Relaxed structures: CdZnGeO4

Biaxial strain was applied to CdZnGeO4 in the (010) plane. Positive strain is tensile. Indices refer to the conventional cell of the ordered crystal (Imma). The atoms and the rest of the lattice relaxed, so that the only stress is the imposed one.

CdZnGeO4 (Imma), relaxed in PBEsol (GPAW):
{"group": "Imma", "cell": {"a": 5.983, "b": 6.08, "c": 8.899}, "sites": [["Cd", "4e", 0, 0.25, 0.6121], ["Ge", "4c", 0.25, 0.25, 0.25], ["O", "8h", 0, 0.0393, 0.2465], ["O", "8i", 0.2261, 0.25, 0.0395], ["Zn", "4a", 0, 0, 0]]}

CdZnGeO4 (Imma), +0.5% biaxial strain in the (010) plane, relaxed in PBEsol (GPAW):
{"group": "Imma", "cell": {"a": 6.013, "b": 6.048, "c": 8.943}, "sites": [["Cd", "4e", 0, 0.25, 0.6103], ["Ge", "4c", 0.25, 0.25, 0.25], ["O", "8h", 0, 0.0385, 0.2464], ["O", "8i", 0.2263, 0.25, 0.0403], ["Zn", "4a", 0, 0, 0]]}

CdZnGeO4 (Imma), +1% biaxial strain in the (010) plane, relaxed in PBEsol (GPAW):
{"group": "Imma", "cell": {"a": 6.016, "b": 6.043, "c": 8.987}, "sites": [["Cd", "4e", 0, 0.25, 0.1415], ["Ge", "4b", 0, 0, 0.5], ["O", "8h", 0, 0.0235, 0.7089], ["O", "8i", 0.2123, 0.25, 0.5037], ["Zn", "4d", 0.25, 0.25, 0.75]]}

CdZnGeO4 (Imma), +1.5% biaxial strain in the (010) plane, relaxed in PBEsol (GPAW):
{"group": "Imma", "cell": {"a": 5.984, "b": 6.073, "c": 9.032}, "sites": [["Cd", "4e", 0, 0.25, 0.1431], ["Ge", "4b", 0, 0, 0.5], ["O", "8h", 0, 0.0234, 0.708], ["O", "8i", 0.2131, 0.25, 0.5037], ["Zn", "4d", 0.25, 0.25, 0.75]]}

CdZnGeO4 (Imma), +1.5% biaxial strain in the (010) plane, other dimensions held, relaxed in PBEsol (GPAW):
{"group": "Imma", "cell": {"a": 6.073, "b": 6.08, "c": 9.032}, "sites": [["Cd", "4e", 0, 0.25, 0.6083], ["Ge", "4c", 0.25, 0.25, 0.25], ["O", "8h", 0, 0.039, 0.2473], ["O", "8i", 0.2255, 0.25, 0.0413], ["Zn", "4a", 0, 0, 0]]}
